Relaxed structures: ZrTiN2

Biaxial strain was applied to ZrTiN2 in the (100) plane. Positive strain is tensile. Indices refer to the conventional cell of the ordered crystal (P4/mmm). On the cubic axes of the simpler crystal in which Ti and Zr aren't told apart, (100) is of the type {110}. The atoms and the rest of the lattice relaxed, so that the only stress is the imposed one.

ZrTiN2 (P4/mmm), +0.75% biaxial strain in the (100) plane, relaxed in PBEsol:
{"group": "Pmmm", "cell": {"a": 3.105, "b": 3.143, "c": 4.427}, "sites": [["N", "1c", 0, 0, 0.5], ["N", "1f", 0.5, 0.5, 0], ["Ti", "1h", 0.5, 0.5, 0.5], ["Zr", "1a", 0, 0, 0]]}

ZrTiN2 (P4/mmm), +1.5% biaxial strain in the (100) plane, relaxed in PBEsol:
{"group": "Pmmm", "cell": {"a": 3.09, "b": 3.166, "c": 4.46}, "sites": [["N", "1c", 0, 0, 0.5], ["N", "1f", 0.5, 0.5, 0], ["Ti", "1h", 0.5, 0.5, 0.5], ["Zr", "1a", 0, 0, 0]]}

ZrTiN2 (P4/mmm), +2.25% biaxial strain in the (100) plane, relaxed in PBEsol:
{"group": "Pmmm", "cell": {"a": 3.075, "b": 3.19, "c": 4.493}, "sites": [["N", "1c", 0, 0, 0.5], ["N", "1f", 0.5, 0.5, 0], ["Ti", "1h", 0.5, 0.5, 0.5], ["Zr", "1a", 0, 0, 0]]}

ZrTiN2 (P4/mmm), +2.25% biaxial strain in the (100) plane, other dimensions held, relaxed in PBEsol:
{"group": "Pmmm", "cell": {"a": 3.12, "b": 3.19, "c": 4.493}, "sites": [["N", "1c", 0, 0, 0.5], ["N", "1f", 0.5, 0.5, 0], ["Ti", "1h", 0.5, 0.5, 0.5], ["Zr", "1a", 0, 0, 0]]}
